Computed properties of CrWCu8 (P2/m)

This crystal was modelled from WPd4 (R-3m) by replacing Pd by Cu, then replacing 50% of the W by Cr in an ordered pattern.

How was it computed?
Structure relaxed by r2SCAN in a DFT program. Relaxed separately: the hybrid HSE06 and PBEsol.

Computing times, on virtual CPUs of a shared AMD EPYC server
Method | k-points | One run
r2SCAN | 16×10×4 | 3.5 min on 2 CPUs
PBEsol | 16×10×4 | 2.1 min on 1 CPU
r2SCAN+rVV10 | 16×10×4 | 75 s on 2 CPUs
HSE06 | 15×10×4 | 68 s on 16 CPUs
One run is the wall time to compute the 10-atom cell from scratch, at fixed geometry with those k-points, plus any analysis of its bands, orbitals and charges, which differs between methods.

The properties listed below are for a state with no moment on Cr. Bulk CrWCu8 was computed without spin, since parallel spins gain little or nothing in it. At its relaxed geometry under PBEsol, an antiparallel start keeps its moments and ends about 5 meV per magnetic atom lower, which may be the k-mesh's error, so whether it is magnetic is left open. HSE06 tends to make a metal's bands too wide and its moments too large, so a GGA is often nearer to measurement. The density of states is a broadened average over interpolated bands, and can be 20% or more from the value at the Fermi level itself. The k-mesh alone changes the proportions of a cell here by 4.9%, so axial ratios and single lattice constants are uncertain by about that much.

Where are the atoms?
The crystal is monoclinic, P2/m (No. 10), with a = 4.264 Å, b = 2.677 Å, c = 10.576 Å, β = 94.2°. Its sites are Cu 2m (0.198, 0, 0.5985), 2n (0.300, 1/2, 0.4047), 2n (0.095, 1/2, 0.7939), 2m (0.401, 0, 0.2113); Cr 1a (0, 0, 0); W 1e (1/2, 1/2, 0).

What is known of its stability?
At 0 K, r2SCAN finds no imaginary vibration at the zone centre. In r2SCAN it is unstable against its elements.

What does the calculation predict?
Property | Method and value
Formation energy (eV/atom) | r2SCAN gives 0.213, HSE06 gives 0.323, PBEsol gives 0.170
Volume per atom (Å³) | r2SCAN gives 12.04, HSE06 gives 12.42, PBEsol gives 11.89
Bulk modulus (GPa) | PBEsol gives 188
Density of states within 0.4 eV of E_F (states/eV per atom) | r2SCAN gives 0.51, HSE06 gives 0.39, PBEsol gives 0.54
Shear modulus (GPa) | PBEsol gives 51

It has no band gap in r2SCAN. It has none in HSE06 either. The machine-learned potential MACE-MPA-0 has no result, as it relaxes the crystal to another structure.